Tetragonal Sc6Co2Ni3Pt from first principles

This crystal was modelled from Sc3CoPd2 (P4/mmm) by replacing Pd by Ni, then replacing 25% of the Ni by Pt in an ordered pattern.

Structure relaxed by PBEsol in a DFT program. Relaxed separately: the hybrid HISS and the machine-learned potential PET-OMat-S.

Computing times, on virtual CPUs of a shared AMD EPYC server
Method | k-points | One run
PBEsol | 7×7×7 | 3.1 min on 1 CPU
r2SCAN | 7×7×7 | 92 s on 2 CPUs
HISS | 7×7×7 | 7.4 min on 16 CPUs
PET-OMat-S | n/a | under 1 s on 1 CPU
PBEsol+DMFT (w2dynamics) | 8×8×8 | not given
One run is the wall time to compute the 12-atom cell from scratch, at fixed geometry with those k-points, plus any analysis of its bands, orbitals and charges, which differs between methods. DMFT's k-points and times are for primitive cells, which can have fewer atoms, and one run covers its bands and all the iterations of its loop.

HISS tends to make a metal's bands too wide and its moments too large, so a GGA is often nearer to measurement. HISS is a doubly range-separated hybrid on PBE, with exact exchange only at middle range. The density of states is a broadened average over interpolated bands, and can be 20% or more from the value at the Fermi level itself. Bulk Sc6Co2Ni3Pt was computed with parallel spins. At its relaxed geometry under PBEsol, one antiparallel start ends within 15 meV per magnetic atom, so the true order is left open.

Formation energy (eV/atom): PBEsol gives −0.576, PET-OMat-S gives −0.576
Spin moment per atom (μB): PBEsol gives 0.05, HISS gives 0.21
Volume per atom (Å³): PBEsol gives 15.39, PET-OMat-S gives 16.05
Bulk modulus (GPa): PBEsol gives 127, PET-OMat-S gives 112
Density of states within 0.4 eV of E_F (states/eV per atom): PBEsol gives 0.65, HISS gives 0.37
Shear modulus (GPa): PBEsol gives 50, PET-OMat-S gives 41

It has no band gap in PBEsol. It has none in HISS either. Dynamical mean-field theory (PBEsol+DMFT in w2dynamics; U = 7.3 eV and J = 0.88 eV on Co d; U = 8.5 eV and J = 0.93 eV on Ni d) describes the paramagnet at 600 K. Such results depend on U and J. The paramagnet is a Fermi liquid. It has a mass enhancement of 1.3 and no large unscreened d moment.

At 0 K, PBEsol finds no imaginary vibration at the zone centre. Its PBEsol energy of mixing from Sc3CoNi2 and Sc3CoPt2 in the P4/mmm structure is −5 meV/atom.

The crystal is tetragonal, I4mm (No. 107), with a = 4.419 Å, c = 18.914 Å. Its sites are Sc 4b (0, 1/2, 0.4971), 4b (0, 1/2, 0.1710), 4b (0, 1/2, 0.3320); Co 2a (0, 0, 0.2512), 2a (0, 0, 0.7507); Pt 2a (0, 0, 0.0834); Ni 2a (0, 0, 0.5833), 2a (0, 0, 0.4164), 2a (0, 0, 0.9148).